Relaxed structures: LaYPt4Si4

A uniaxial stress strained LaYPt4Si4 along [100]. Positive strain is tensile. Indices refer to the conventional cell of the ordered crystal (Cmmm). On the tetragonal axes of the simpler crystal in which Y and La aren't told apart, [100] is of the type <110>. The atoms and the rest of the lattice relaxed, so that the only stress is the imposed one.

LaYPt4Si4 (Cmmm), -1% uniaxial strain along [100], relaxed in r2SCAN (VASP):
{"group": "Cmmm", "cell": {"a": 5.993, "b": 9.962, "c": 6.084}, "sites": [["La", "2a", 0, 0, 0], ["Pt", "4i", 0, 0.3622, 0], ["Pt", "4j", 0, 0.136, 0.5], ["Si", "8m", 0.25, 0.25, 0.2539], ["Y", "2c", 0, 0.5, 0.5]]}

LaYPt4Si4 (Cmmm), -1% uniaxial strain along [100], relaxed in PBEsol (VASP):
{"group": "Cmmm", "cell": {"a": 5.967, "b": 9.857, "c": 6.055}, "sites": [["La", "2a", 0, 0, 0], ["Pt", "4i", 0, 0.3637, 0], ["Pt", "4j", 0, 0.1353, 0.5], ["Si", "8m", 0.25, 0.25, 0.2531], ["Y", "2c", 0, 0.5, 0.5]]}

LaYPt4Si4 (Cmmm), -0.5% uniaxial strain along [100], relaxed in r2SCAN (VASP):
{"group": "Cmmm", "cell": {"a": 6.023, "b": 9.952, "c": 6.064}, "sites": [["La", "2a", 0, 0, 0], ["Pt", "4i", 0, 0.3622, 0], ["Pt", "4j", 0, 0.1363, 0.5], ["Si", "8m", 0.25, 0.25, 0.2537], ["Y", "2c", 0, 0.5, 0.5]]}

LaYPt4Si4 (Cmmm), -0.5% uniaxial strain along [100], relaxed in PBEsol (VASP):
{"group": "Cmmm", "cell": {"a": 5.997, "b": 9.845, "c": 6.037}, "sites": [["La", "2a", 0, 0, 0], ["Pt", "4i", 0, 0.3636, 0], ["Pt", "4j", 0, 0.1355, 0.5], ["Si", "8m", 0.25, 0.25, 0.2529], ["Y", "2c", 0, 0.5, 0.5]]}

LaYPt4Si4 (Cmmm), +0.5% uniaxial strain along [100], relaxed in r2SCAN (VASP):
{"group": "Cmmm", "cell": {"a": 6.084, "b": 9.932, "c": 6.024}, "sites": [["La", "2a", 0, 0, 0], ["Pt", "4i", 0, 0.3622, 0], ["Pt", "4j", 0, 0.1368, 0.5], ["Si", "8m", 0.25, 0.25, 0.2533], ["Y", "2c", 0, 0.5, 0.5]]}

LaYPt4Si4 (Cmmm), +0.5% uniaxial strain along [100], relaxed in PBEsol (VASP):
{"group": "Cmmm", "cell": {"a": 6.057, "b": 9.82, "c": 6.002}, "sites": [["La", "2a", 0, 0, 0], ["Pt", "4i", 0, 0.3634, 0], ["Pt", "4j", 0, 0.1361, 0.5], ["Si", "8m", 0.25, 0.25, 0.2526], ["Y", "2c", 0, 0.5, 0.5]]}

LaYPt4Si4 (Cmmm), +1% uniaxial strain along [100], relaxed in r2SCAN (VASP):
{"group": "Cmmm", "cell": {"a": 6.114, "b": 9.921, "c": 6.006}, "sites": [["La", "2a", 0, 0, 0], ["Pt", "4i", 0, 0.3621, 0], ["Pt", "4j", 0, 0.1371, 0.5], ["Si", "8m", 0.25, 0.25, 0.2531], ["Y", "2c", 0, 0.5, 0.5]]}

LaYPt4Si4 (Cmmm), +1% uniaxial strain along [100], relaxed in PBEsol (VASP):
{"group": "Cmmm", "cell": {"a": 6.087, "b": 9.806, "c": 5.985}, "sites": [["La", "2a", 0, 0, 0], ["Pt", "4i", 0, 0.3632, 0], ["Pt", "4j", 0, 0.1364, 0.5], ["Si", "8m", 0.25, 0.25, 0.2525], ["Y", "2c", 0, 0.5, 0.5]]}

LaYPt4Si4 (Cmmm), +1% uniaxial strain along [100], other dimensions held, relaxed in r2SCAN (VASP):
{"group": "Cmmm", "cell": {"a": 6.114, "b": 9.941, "c": 6.044}, "sites": [["La", "2a", 0, 0, 0], ["Pt", "4i", 0, 0.3617, 0], ["Pt", "4j", 0, 0.1373, 0.5], ["Si", "8m", 0.25, 0.25, 0.2533], ["Y", "2c", 0, 0.5, 0.5]]}

LaYPt4Si4 (Cmmm), +1% uniaxial strain along [100], other dimensions held, relaxed in PBEsol (VASP):
{"group": "Cmmm", "cell": {"a": 6.087, "b": 9.833, "c": 6.018}, "sites": [["La", "2a", 0, 0, 0], ["Pt", "4i", 0, 0.3629, 0], ["Pt", "4j", 0, 0.1365, 0.5], ["Si", "8m", 0.25, 0.25, 0.2526], ["Y", "2c", 0, 0.5, 0.5]]}
